Relaxed structures: Ti2N

Biaxial strain was applied to Ti2N in the (001) plane. Positive strain is tensile. The atoms and the rest of the lattice relaxed, so that the only stress is the imposed one.

Ti2N (I41/amd), -3% biaxial strain in the (001) plane, relaxed in PBE (VASP):
{"group": "I4_1/amd", "origin": 2, "cell": {"a": 4.024, "c": 9.029}, "sites": [["N", "4a", 0, 0.25, 0.875], ["Ti", "8e", 0, 0.25, 0.1049]]}

Ti2N (I41/amd), -3% biaxial strain in the (001) plane, relaxed in LDA (CP2K):
{"group": "I4_1/amd", "origin": 2, "cell": {"a": 3.952, "c": 8.864}, "sites": [["N", "4a", 0, 0.25, 0.875], ["Ti", "8e", 0, 0.25, 0.1049]]}

Ti2N (I41/amd), -1.5% biaxial strain in the (001) plane, relaxed in PBE (VASP):
{"group": "I4_1/amd", "origin": 2, "cell": {"a": 4.086, "c": 8.951}, "sites": [["N", "4a", 0, 0.25, 0.875], ["Ti", "8e", 0, 0.25, 0.1055]]}

Ti2N (I41/amd), -1.5% biaxial strain in the (001) plane, relaxed in LDA (CP2K):
{"group": "I4_1/amd", "origin": 2, "cell": {"a": 4.013, "c": 8.784}, "sites": [["N", "4a", 0, 0.25, 0.875], ["Ti", "8e", 0, 0.25, 0.1056]]}

Ti2N (I41/amd), +1.5% biaxial strain in the (001) plane, relaxed in LDA (CP2K):
{"group": "I4_1/amd", "origin": 2, "cell": {"a": 4.136, "c": 8.624}, "sites": [["N", "4a", 0, 0.25, 0.875], ["Ti", "8e", 0, 0.25, 0.1073]]}

Ti2N (I41/amd), +3% biaxial strain in the (001) plane, relaxed in PBE (VASP):
{"group": "I4_1/amd", "origin": 2, "cell": {"a": 4.273, "c": 8.707}, "sites": [["N", "4a", 0, 0.25, 0.875], ["Ti", "8e", 0, 0.25, 0.108]]}

Ti2N (I41/amd), +3% biaxial strain in the (001) plane, relaxed in LDA (CP2K):
{"group": "I4_1/amd", "origin": 2, "cell": {"a": 4.197, "c": 8.535}, "sites": [["N", "4a", 0, 0.25, 0.875], ["Ti", "8e", 0, 0.25, 0.1084]]}

Ti2N (I41/amd), +3% biaxial strain in the (001) plane, other dimensions held, relaxed in PBE (VASP):
{"group": "I4_1/amd", "origin": 2, "cell": {"a": 4.273, "c": 8.874}, "sites": [["N", "4a", 0, 0.25, 0.875], ["Ti", "8e", 0, 0.25, 0.1056]]}

Ti2N (I41/amd), +3% biaxial strain in the (001) plane, other dimensions held, relaxed in LDA (CP2K):
{"group": "I4_1/amd", "origin": 2, "cell": {"a": 4.197, "c": 8.706}, "sites": [["N", "4a", 0, 0.25, 0.875], ["Ti", "8e", 0, 0.25, 0.1058]]}
